Relaxed structures: Cr3FeAl4

In Cr3FeAl4, every Fe atom was replaced by V, Co, Ni or Ru. Each began in the structure of Cr3FeAl4, and the atoms and the lattice relaxed within its symmetry.

Cr3FeAl4 (P4/mmm), spin-polarized, not the ground state, relaxed in r2SCAN (VASP):
{"group": "P4/mmm", "cell": {"a": 3.037, "c": 11.744}, "sites": [["Al", "2h", 0.5, 0.5, 0.1286], ["Al", "2h", 0.5, 0.5, 0.384], ["Cr", "1a", 0, 0, 0], ["Cr", "2g", 0, 0, 0.2571], ["Fe", "1b", 0, 0, 0.5]]}

Cr3FeAl4 (P4/mmm), spin-polarized, not the ground state, relaxed in mBEEF (VASP):
{"group": "P4/mmm", "cell": {"a": 3.021, "c": 11.716}, "sites": [["Al", "2h", 0.5, 0.5, 0.1284], ["Al", "2h", 0.5, 0.5, 0.3843], ["Cr", "1a", 0, 0, 0], ["Cr", "2g", 0, 0, 0.2567], ["Fe", "1b", 0, 0, 0.5]]}

Cr3FeAl4 (P4/mmm), spin-polarized, not the ground state, relaxed in r2SCAN+rVV10 (VASP):
{"group": "P4/mmm", "cell": {"a": 3.031, "c": 11.723}, "sites": [["Al", "2h", 0.5, 0.5, 0.1286], ["Al", "2h", 0.5, 0.5, 0.3839], ["Cr", "1a", 0, 0, 0], ["Cr", "2g", 0, 0, 0.2571], ["Fe", "1b", 0, 0, 0.5]]}

Cr3VAl4 (P4/mmm), spin-polarized, relaxed in PBEsol (VASP):
{"group": "P4/mmm", "cell": {"a": 2.969, "c": 12.367}, "sites": [["Al", "2h", 0.5, 0.5, 0.1226], ["Al", "2h", 0.5, 0.5, 0.3659], ["Cr", "1a", 0, 0, 0], ["Cr", "2g", 0, 0, 0.2451], ["V", "1b", 0, 0, 0.5]]}

Cr3CoAl4 (P4/mmm), spin-polarized, relaxed in PBEsol (VASP):
{"group": "P4/mmm", "cell": {"a": 2.954, "c": 11.874}, "sites": [["Al", "2h", 0.5, 0.5, 0.1287], ["Al", "2h", 0.5, 0.5, 0.3857], ["Co", "1b", 0, 0, 0.5], ["Cr", "1a", 0, 0, 0], ["Cr", "2g", 0, 0, 0.2565]]}

Cr3NiAl4 (P4/mmm), spin-polarized, relaxed in PBEsol (VASP):
{"group": "P4/mmm", "cell": {"a": 2.97, "c": 11.83}, "sites": [["Al", "2h", 0.5, 0.5, 0.1286], ["Al", "2h", 0.5, 0.5, 0.3823], ["Cr", "1a", 0, 0, 0], ["Cr", "2g", 0, 0, 0.2564], ["Ni", "1b", 0, 0, 0.5]]}

Cr3RuAl4 (P4/mmm), spin-polarized, relaxed in PBEsol (VASP):
{"group": "P4/mmm", "cell": {"a": 3.018, "c": 11.882}, "sites": [["Al", "2h", 0.5, 0.5, 0.1259], ["Al", "2h", 0.5, 0.5, 0.382], ["Cr", "1a", 0, 0, 0], ["Cr", "2g", 0, 0, 0.2506], ["Ru", "1b", 0, 0, 0.5]]}

Cr3RuAl4 (P4/mmm), spin-polarized, relaxed in mBEEF (VASP):
{"group": "P4/mmm", "cell": {"a": 3.032, "c": 12.02}, "sites": [["Al", "2h", 0.5, 0.5, 0.1247], ["Al", "2h", 0.5, 0.5, 0.3862], ["Cr", "1a", 0, 0, 0], ["Cr", "2g", 0, 0, 0.2501], ["Ru", "1b", 0, 0, 0.5]]}

Cr3RuAl4 (P4/mmm), spin-polarized, relaxed in r2SCAN+rVV10 (VASP):
{"group": "P4/mmm", "cell": {"a": 3.041, "c": 12.035}, "sites": [["Al", "2h", 0.5, 0.5, 0.1248], ["Al", "2h", 0.5, 0.5, 0.3856], ["Cr", "1a", 0, 0, 0], ["Cr", "2g", 0, 0, 0.2504], ["Ru", "1b", 0, 0, 0.5]]}
